Relaxed structures: Ba2ZrTaO6

In Ba2ZrTaO6, one Ba atom in 6 was replaced by Na, K or Sr. All runs used one cell of 30 atoms, in which the atoms and the lattice relaxed.

Ba2ZrTaO6 (Cmmm), relaxed in r2SCAN (VASP):
{"group": "Cmmm", "cell": {"a": 5.869, "b": 5.87, "c": 8.309}, "sites": [["Ba", "4k", 0, 0, 0.2486], ["O", "4e", 0.25, 0.25, 0], ["O", "4f", 0.25, 0.25, 0.5], ["O", "4l", 0, 0.5, 0.2424], ["Ta", "2b", 0, 0.5, 0], ["Zr", "2c", 0, 0.5, 0.5]]}

Ba2ZrTaO6 (Cmmm), relaxed in PBEsol (VASP):
{"group": "Cmmm", "cell": {"a": 5.833, "b": 5.834, "c": 8.267}, "sites": [["Ba", "4k", 0, 0, 0.2493], ["O", "4e", 0.25, 0.25, 0], ["O", "4f", 0.25, 0.25, 0.5], ["O", "4l", 0, 0.5, 0.2429], ["Ta", "2b", 0, 0.5, 0], ["Zr", "2c", 0, 0.5, 0.5]]}

Na substituting for Ba in Ba2ZrTaO6 (Cmmm), 1 in 6, relaxed in r2SCAN (VASP):
{"group": "Cmm2", "cell": {"a": 5.844, "b": 17.526, "c": 8.273}, "sites": [["Ba", "2a", 0, 0, 0.2506], ["Ba", "4e", 0, 0.3331, 0.2512], ["Ba", "4e", 0, 0.3348, 0.7507], ["Na", "2a", 0, 0, 0.7549], ["O", "2b", 0, 0.5, 0.2404], ["O", "2b", 0, 0.5, 0.7591], ["O", "4c", 0.25, 0.25, 0.5011], ["O", "4c", 0.25, 0.25, 0.999], ["O", "4e", 0, 0.1669, 0.7589], ["O", "4e", 0, 0.167, 0.2409], ["O", "8f", 0.2466, 0.4157, 0.4954], ["O", "8f", 0.2495, 0.4164, 0.0009], ["Ta", "2b", 0, 0.5, 0.9984], ["Ta", "4e", 0, 0.1652, 0.9988], ["Zr", "2b", 0, 0.5, 0.5046], ["Zr", "4e", 0, 0.1652, 0.5028]]}

Na substituting for Ba in Ba2ZrTaO6 (Cmmm), 1 in 6, relaxed in PBEsol (VASP):
{"group": "Cmm2", "cell": {"a": 5.812, "b": 17.431, "c": 8.237}, "sites": [["Ba", "2a", 0, 0, 0.2515], ["Ba", "4e", 0, 0.3334, 0.2522], ["Ba", "4e", 0, 0.3349, 0.75], ["Na", "2a", 0, 0, 0.7536], ["O", "2b", 0, 0.5, 0.2414], ["O", "2b", 0, 0.5, 0.7586], ["O", "4c", 0.25, 0.25, 0.5012], ["O", "4c", 0.25, 0.25, 0.9991], ["O", "4e", 0, 0.1671, 0.7584], ["O", "4e", 0, 0.1673, 0.2417], ["O", "8f", 0.2462, 0.4156, 0.4944], ["O", "8f", 0.249, 0.4163, 0.0015], ["Ta", "2b", 0, 0.5, 0.9989], ["Ta", "4e", 0, 0.1655, 0.9991], ["Zr", "2b", 0, 0.5, 0.5042], ["Zr", "4e", 0, 0.1654, 0.5025]]}

K substituting for Ba in Ba2ZrTaO6 (Cmmm), 1 in 6, relaxed in r2SCAN (VASP):
{"group": "Cmm2", "cell": {"a": 5.853, "b": 17.555, "c": 8.283}, "sites": [["Ba", "2a", 0, 0, 0.2501], ["Ba", "4e", 0, 0.3333, 0.2512], ["Ba", "4e", 0, 0.3346, 0.7509], ["K", "2a", 0, 0, 0.7518], ["O", "2b", 0, 0.5, 0.2405], ["O", "2b", 0, 0.5, 0.7594], ["O", "4c", 0.25, 0.25, 0.501], ["O", "4c", 0.25, 0.25, 0.9996], ["O", "4e", 0, 0.1674, 0.2411], ["O", "4e", 0, 0.168, 0.7592], ["O", "8f", 0.2461, 0.4154, 0.4942], ["O", "8f", 0.2486, 0.4159, 0.0024], ["Ta", "2b", 0, 0.5, 0.9989], ["Ta", "4e", 0, 0.1656, 0.9994], ["Zr", "2b", 0, 0.5, 0.5036], ["Zr", "4e", 0, 0.1655, 0.5023]]}

K substituting for Ba in Ba2ZrTaO6 (Cmmm), 1 in 6, relaxed in PBEsol (VASP):
{"group": "Cmm2", "cell": {"a": 5.82, "b": 17.456, "c": 8.247}, "sites": [["Ba", "2a", 0, 0, 0.2511], ["Ba", "4e", 0, 0.3335, 0.2521], ["Ba", "4e", 0, 0.3346, 0.7502], ["K", "2a", 0, 0, 0.7514], ["O", "2b", 0, 0.5, 0.2413], ["O", "2b", 0, 0.5, 0.7589], ["O", "4c", 0.25, 0.25, 0.5011], ["O", "4c", 0.25, 0.25, 0.9996], ["O", "4e", 0, 0.1677, 0.2418], ["O", "4e", 0, 0.1682, 0.7586], ["O", "8f", 0.2458, 0.4153, 0.4933], ["O", "8f", 0.2483, 0.4159, 0.0027], ["Ta", "2b", 0, 0.5, 0.9994], ["Ta", "4e", 0, 0.1659, 0.9997], ["Zr", "2b", 0, 0.5, 0.5035], ["Zr", "4e", 0, 0.1657, 0.5021]]}

Sr substituting for Ba in Ba2ZrTaO6 (Cmmm), 1 in 6, relaxed in r2SCAN (VASP):
{"group": "Cmm2", "cell": {"a": 5.858, "b": 17.566, "c": 8.289}, "sites": [["Ba", "2a", 0, 0, 0.2483], ["Ba", "4e", 0, 0.3331, 0.2482], ["Ba", "4e", 0, 0.3337, 0.7515], ["O", "2b", 0, 0.5, 0.2424], ["O", "2b", 0, 0.5, 0.7573], ["O", "4c", 0.25, 0.25, 0.4996], ["O", "4c", 0.25, 0.25, 0], ["O", "4e", 0, 0.1653, 0.7573], ["O", "4e", 0, 0.1657, 0.2425], ["O", "8f", 0.2481, 0.0825, 0.504], ["O", "8f", 0.2484, 0.0825, 0.9973], ["Sr", "2a", 0, 0, 0.7489], ["Ta", "2b", 0, 0.5, 0.9986], ["Ta", "4e", 0, 0.166, 0.9991], ["Zr", "2b", 0, 0.5, 0.5013], ["Zr", "4e", 0, 0.1663, 0.5008]]}

Sr substituting for Ba in Ba2ZrTaO6 (Cmmm), 1 in 6, relaxed in PBEsol (VASP):
{"group": "Cmm2", "cell": {"a": 5.824, "b": 17.461, "c": 8.25}, "sites": [["Ba", "2a", 0, 0, 0.2488], ["Ba", "4e", 0, 0.3331, 0.2489], ["Ba", "4e", 0, 0.3338, 0.7509], ["O", "2b", 0, 0.5, 0.243], ["O", "2b", 0, 0.5, 0.7568], ["O", "4c", 0.25, 0.25, 0.0001], ["O", "4c", 0.25, 0.25, 0.4994], ["O", "4e", 0, 0.1655, 0.7568], ["O", "4e", 0, 0.1657, 0.243], ["O", "8f", 0.2481, 0.0825, 0.504], ["O", "8f", 0.2487, 0.0826, 0.9977], ["Sr", "2a", 0, 0, 0.7467], ["Ta", "2b", 0, 0.5, 0.9987], ["Ta", "4e", 0, 0.1661, 0.9992], ["Zr", "2b", 0, 0.5, 0.5011], ["Zr", "4e", 0, 0.1663, 0.5007]]}
